Relaxed structures: Ag4O3

In Ag4O3, every O atom was replaced by S or Se. Each began in the structure of Ag4O3, and the atoms and the lattice relaxed within its symmetry.

Ag4O3 (I41/amd), relaxed in N12 (VASP):
{"group": "I4_1/amd", "origin": 2, "cell": {"a": 6.506, "c": 10.659}, "sites": [["Ag", "8c", 0, 0, 0], ["Ag", "8d", 0, 0, 0.5], ["O", "4b", 0, 0.25, 0.375], ["O", "8e", 0, 0.25, 0.1189]]}

Ag4O3 (I41/amd), relaxed in r2SCAN+D3(BJ) (our DFT code):
{"group": "I4_1/amd", "origin": 2, "cell": {"a": 6.406, "c": 10.846}, "sites": [["Ag", "8c", 0, 0, 0], ["Ag", "8d", 0, 0, 0.5], ["O", "4b", 0, 0.25, 0.375], ["O", "8e", 0, 0.25, 0.1198]]}

Ag4O3 (I41/amd), relaxed in HISS (our DFT code):
{"group": "I4_1/amd", "origin": 2, "cell": {"a": 6.568, "c": 10.5}, "sites": [["Ag", "8c", 0, 0, 0], ["Ag", "8d", 0, 0, 0.5], ["O", "4b", 0, 0.25, 0.375], ["O", "8e", 0, 0.25, 0.1204]]}

Ag4S3 (I41/amd), relaxed in r2SCAN+D3(BJ) (our DFT code):
{"group": "I4_1/amd", "origin": 2, "cell": {"a": 7.163, "c": 12.933}, "sites": [["Ag", "8c", 0, 0, 0], ["Ag", "8d", 0, 0, 0.5], ["S", "4b", 0, 0.25, 0.375], ["S", "8e", 0, 0.25, 0.1177]]}

Ag4S3 (I41/amd), relaxed in HSE06 (our DFT code):
{"group": "I4_1/amd", "origin": 2, "cell": {"a": 7.411, "c": 12.647}, "sites": [["Ag", "8c", 0, 0, 0], ["Ag", "8d", 0, 0, 0.5], ["S", "4b", 0, 0.25, 0.375], ["S", "8e", 0, 0.25, 0.1176]]}

Ag4Se3 (I41/amd), relaxed in PBEsol (our DFT code):
{"group": "I4_1/amd", "origin": 2, "cell": {"a": 7.535, "c": 13.293}, "sites": [["Ag", "8c", 0, 0, 0], ["Ag", "8d", 0, 0, 0.5], ["Se", "4b", 0, 0.25, 0.375], ["Se", "8e", 0, 0.25, 0.1184]]}

Ag4Se3 (I41/amd), relaxed in N12 (VASP):
{"group": "I4_1/amd", "origin": 2, "cell": {"a": 7.704, "c": 13.1}, "sites": [["Ag", "8c", 0, 0, 0], ["Ag", "8d", 0, 0, 0.5], ["Se", "4b", 0, 0.25, 0.375], ["Se", "8e", 0, 0.25, 0.1178]]}

Ag4Se3 (I41/amd), relaxed in r2SCAN+D3(BJ) (our DFT code):
{"group": "I4_1/amd", "origin": 2, "cell": {"a": 7.463, "c": 13.616}, "sites": [["Ag", "8c", 0, 0, 0], ["Ag", "8d", 0, 0, 0.5], ["Se", "4b", 0, 0.25, 0.375], ["Se", "8e", 0, 0.25, 0.1188]]}

Ag4Se3 (I41/amd), relaxed in HISS (our DFT code):
{"group": "I4_1/amd", "origin": 2, "cell": {"a": 7.703, "c": 13.294}, "sites": [["Ag", "8c", 0, 0, 0], ["Ag", "8d", 0, 0, 0.5], ["Se", "4b", 0, 0.25, 0.375], ["Se", "8e", 0, 0.25, 0.1189]]}

Ag4Se3 (I41/amd), relaxed in HSE06 (our DFT code):
{"group": "I4_1/amd", "origin": 2, "cell": {"a": 7.747, "c": 13.279}, "sites": [["Ag", "8c", 0, 0, 0], ["Ag", "8d", 0, 0, 0.5], ["Se", "4b", 0, 0.25, 0.375], ["Se", "8e", 0, 0.25, 0.1185]]}
